Relaxed structures: CaPdNi2

One point defect at a time was put into CaPdNi2: Ca vacancy (6-fold site); Ni vacancy; Pd vacancy (6-fold site). The perfect cell has 36 atoms. Its lattice was held, and the atoms relaxed.

CaPdNi2 (R-3m), spin-polarized, relaxed in r2SCAN:
{"group": "R-3m", "cell": {"a": 5.02, "c": 25.672}, "sites": [["Ca", "3a", 0, 0, 0], ["Ca", "6c", 0, 0, 0.1388], ["Ni", "18h", 0.0023, 0.5011, 0.9177], ["Pd", "3b", 0, 0, 0.5], ["Pd", "6c", 0, 0, 0.3326]]}

CaPdNi2 (R-3m), spin-polarized, relaxed in PBEsol:
{"group": "R-3m", "cell": {"a": 4.991, "c": 25.331}, "sites": [["Ca", "3a", 0, 0, 0], ["Ca", "6c", 0, 0, 0.139], ["Ni", "18h", 0.0022, 0.5011, 0.9173], ["Pd", "3b", 0, 0, 0.5], ["Pd", "6c", 0, 0, 0.3329]]}

A neutral Ca vacancy (6-fold site) in CaPdNi2 (R-3m), 36-atom cell, spin-polarized, relaxed in r2SCAN:
{"group": "C2/m", "cell": {"a": 8.694, "b": 15.059, "c": 9.035, "beta": 108.71}, "sites": [["Ca", "4g", 0, 0.3329, 0], ["Ca", "4i", 0.1252, 0, 0.3857], ["Ca", "8j", 0.1417, 0.335, 0.4204], ["Ni", "4i", 0.0813, 0.5, 0.2435], ["Ni", "8j", 0.0833, 0.171, 0.2471], ["Ni", "8j", 0.1627, 0.4145, 0.7531], ["Ni", "8j", 0.1695, 0.2504, 0.7583], ["Ni", "8j", 0.1742, 0.0849, 0.752], ["Pd", "2d", 0, 0.5, 0.5], ["Pd", "4h", 0, 0.1668, 0.5], ["Pd", "4i", 0.1786, 0.5, 0.0037], ["Pd", "8j", 0.1613, 0.1598, 0.003]]}

A neutral Ca vacancy (6-fold site) in CaPdNi2 (R-3m), 36-atom cell, spin-polarized, relaxed in PBEsol:
{"group": "C2/m", "cell": {"a": 8.645, "b": 14.974, "c": 8.922, "beta": 108.84}, "sites": [["Ca", "4g", 0, 0.3329, 0], ["Ca", "4i", 0.127, 0, 0.3893], ["Ca", "8j", 0.1413, 0.3348, 0.42], ["Ni", "4i", 0.0814, 0.5, 0.2441], ["Ni", "8j", 0.0844, 0.1703, 0.2487], ["Ni", "8j", 0.1633, 0.4146, 0.7516], ["Ni", "8j", 0.1691, 0.2503, 0.7575], ["Ni", "8j", 0.1727, 0.0843, 0.7502], ["Pd", "2d", 0, 0.5, 0.5], ["Pd", "4h", 0, 0.1672, 0.5], ["Pd", "4i", 0.1781, 0.5, 0.002], ["Pd", "8j", 0.1609, 0.1599, 0.001]]}

A neutral Ni vacancy in CaPdNi2 (R-3m), 36-atom cell, spin-polarized, relaxed in r2SCAN:
35
Lattice="0 8.6943 0 7.5295 4.3472 0 -2.5098 -1.4491 -8.5572" pbc="T T T"
Ca -2.509 7.245 -8.553
Pd -0.001 0.015 -8.534
Ca -0.004 2.898 -8.477
Ca 2.503 7.249 -8.516
Pd 5.012 8.682 -8.533
Ni 2.509 2.927 -6.457
Ni -1.253 5.06 -6.465
Ni 1.265 5.07 -6.488
Ni -0.001 7.24 -6.48
Ni -1.249 0.715 -6.442
Ni 1.245 0.726 -6.442
Ni 3.741 5.068 -6.448
Ni 5.017 7.258 -6.419
Ni 3.774 9.415 -6.441
Ca 0.029 2.935 -4.951
Ca 2.491 7.249 -5.04
Ca 5.009 11.553 -4.972
Pd 2.517 1.472 -4.285
Pd -0.003 5.78 -4.291
Pd 5.071 5.759 -4.284
Ca 0.021 8.68 -3.632
Ca 4.961 8.592 -3.457
Ca 2.577 4.452 -3.435
Ni 1.256 2.201 -2.122
Ni 3.771 2.179 -2.113
Ni -0.006 4.339 -2.116
Ni 5.141 4.299 -2.132
Ni 6.372 6.443 -2.136
Ni 1.149 6.61 -2.109
Ni 2.382 8.742 -2.109
Ni 6.253 10.85 -2.127
Pd 2.519 7.233 -0.092
Pd 5.017 2.9 -0.021
Pd 5.015 5.801 -0.047
Pd 7.519 7.256 -0.018

A neutral Ni vacancy in CaPdNi2 (R-3m), 36-atom cell, spin-polarized, relaxed in PBEsol:
35
Lattice="0 8.645 0 7.4868 4.3225 0 -2.4956 -1.4408 -8.4438" pbc="T T T"
Pd -0.003 0.013 -8.431
Ca -0.003 2.879 -8.363
Ca -2.493 7.203 -8.441
Ca 2.49 7.21 -8.393
Pd 4.988 8.632 -8.429
Ni -1.243 0.711 -6.352
Ni 2.497 2.908 -6.363
Ni -1.243 5.036 -6.372
Ni 1.258 5.041 -6.384
Ni 3.724 5.037 -6.352
Ni 0 7.194 -6.382
Ni 1.239 0.72 -6.342
Ni 4.991 7.215 -6.32
Ni 3.754 9.361 -6.345
Ca 2.48 7.209 -4.961
Ca 0.024 2.912 -4.89
Ca 4.983 11.493 -4.912
Pd 2.502 1.465 -4.226
Pd -0.004 5.748 -4.237
Pd 5.035 5.729 -4.218
Ca 0.015 8.634 -3.586
Ca 2.555 4.418 -3.411
Ca 4.938 8.552 -3.426
Ni 1.249 2.193 -2.102
Ni 3.751 2.168 -2.094
Ni -0.005 4.314 -2.099
Ni 5.093 4.276 -2.111
Ni 6.326 6.419 -2.114
Ni 1.151 6.566 -2.092
Ni 2.379 8.687 -2.092
Ni 6.215 10.787 -2.107
Pd 4.987 5.767 -0.055
Pd 2.51 7.189 -0.089
Pd 4.99 2.886 -0.012
Pd 7.473 7.216 -0.01

A neutral Pd vacancy (6-fold site) in CaPdNi2 (R-3m), 36-atom cell, spin-polarized, relaxed in r2SCAN:
{"group": "C2/m", "cell": {"a": 8.694, "b": 15.059, "c": 9.035, "beta": 108.71}, "sites": [["Ca", "2b", 0, 0.5, 0], ["Ca", "4g", 0, 0.1669, 0], ["Ca", "4i", 0.1426, 0.5, 0.4162], ["Ca", "8j", 0.1368, 0.1649, 0.4164], ["Ni", "4i", 0.0787, 0, 0.2438], ["Ni", "8j", 0.0852, 0.3336, 0.2484], ["Ni", "8j", 0.1679, 0.2485, 0.7517], ["Ni", "8j", 0.1682, 0.4173, 0.7496], ["Ni", "8j", 0.1692, 0.0827, 0.7586], ["Pd", "4h", 0, 0.333, 0.5], ["Pd", "4i", 0.1691, 0, 0.0056], ["Pd", "8j", 0.1664, 0.333, 0.0002]]}

A neutral Pd vacancy (6-fold site) in CaPdNi2 (R-3m), 36-atom cell, spin-polarized, relaxed in PBEsol:
{"group": "C2/m", "cell": {"a": 8.645, "b": 14.974, "c": 8.922, "beta": 108.84}, "sites": [["Ca", "2b", 0, 0.5, 0], ["Ca", "4g", 0, 0.1671, 0], ["Ca", "4i", 0.1432, 0.5, 0.417], ["Ca", "8j", 0.1369, 0.1645, 0.417], ["Ni", "4i", 0.0796, 0, 0.2453], ["Ni", "8j", 0.0855, 0.3331, 0.2494], ["Ni", "8j", 0.1673, 0.4175, 0.7488], ["Ni", "8j", 0.1678, 0.2486, 0.7507], ["Ni", "8j", 0.1692, 0.0828, 0.7573], ["Pd", "4h", 0, 0.3329, 0.5], ["Pd", "4i", 0.1677, 0, 0.0041], ["Pd", "8j", 0.1664, 0.3334, 0.9992]]}
